Relaxed structures: SiIn

The crystal structure of SiIn was changed from I-4m2 to rocksalt, CsCl type, wurtzite or zinc blende. The composition was held, and the atoms and the lattice relaxed within each structure's symmetry.

SiIn (Pm-3m), relaxed in PBE (VASP):
{"group": "Pm-3m", "cell": {"a": 3.493}, "sites": [["In", "1a", 0, 0, 0], ["Si", "1b", 0.5, 0.5, 0.5]]}
